Tetragonal NbMo2 from first principles

This crystal was built from TaMo2 (P4/nmm) by replacing Ta by Nb.

Our DFT code relaxed the cell in r2SCAN, with our DFT code's soft PAW datasets, plane waves to 500 eV, Gaussian smearing of 0.1 eV. A copy was also relaxed with PBEsol (our DFT code).

Computing times, on virtual CPUs of a shared AMD EPYC server
Method | k-points | One run
r2SCAN (our DFT code) | 12×12×4 | 44 s on 1 CPU
PBEsol (our DFT code) | 12×12×4 | 24 s on 1 CPU
OFR2 (VASP) | 12×12×4 | not given
LAK (VASP) | 12×12×4 | not given
HSE06 (our DFT code) | 10×10×3 | 29 s on 4 CPUs
HISS (our DFT code) | 10×10×3 | 28 s on 4 CPUs
One run is the wall time to compute the 6-atom cell from scratch, at fixed geometry with those k-points, plus any analysis of its bands, orbitals and charges, which differs between methods.

The plasma energy is the unscreened one, from the bands' slopes on the Fermi surface, which was sampled on a fine grid of its own, and not on the k-mesh. It is not the plasmon's energy, which is shifted by transitions between bands. Among metals that have been measured, Drude fits to optical data mostly come within 10% of such values for simple and noble metals. They are up to about 40% lower for transition metals and their compounds, and lower still for strongly correlated ones. The mean over directions is a root mean square. The resistivity is only the part that phonons cause in a perfect, ordered crystal, by the Boltzmann equation with harmonic phonons and no thermal expansion. In tests, half of 74 compounds measured 1.1 to 2 times r2SCAN's value, or 1.2 to 2.1 times PBEsol's, in part from their defects. A quarter measured more, carbides often several times as much, and a few about a third less than was computed. The mean over directions is the inverse of the mean conductivity, and is near a polycrystal's value.

{"space_group": "P4/nmm (No. 129, origin choice 1)", "abc_angstrom": [3.188, 3.188, 9.671], "angles": [90, 90, 90], "sites": [["Mo", "2c", 0.5, 0, 0.4175], ["Mo", "2c", 0, 0.5, 0.2582], ["Nb", "2c", 0.5, 0, 0.0895]]}

Property | Method and value
Formation energy (eV/atom) | r2SCAN gives −0.071, PBEsol gives −0.067
Volume per atom (Å³) | r2SCAN gives 16.38, PBEsol gives 16.01
Resistivity from phonons at 300 K (mean over directions), in μΩ cm | r2SCAN gives 5.90, PBEsol gives 6.13
Drude plasma energy (mean over directions), in eV | r2SCAN gives 6.89, PBEsol gives 7.25

It has no band gap in r2SCAN, and the states at the Fermi level are mainly Mo d and Nb d. It has none in HSE06 or HISS either.

At 0 K, r2SCAN finds no imaginary vibration in a supercell of 192 atoms.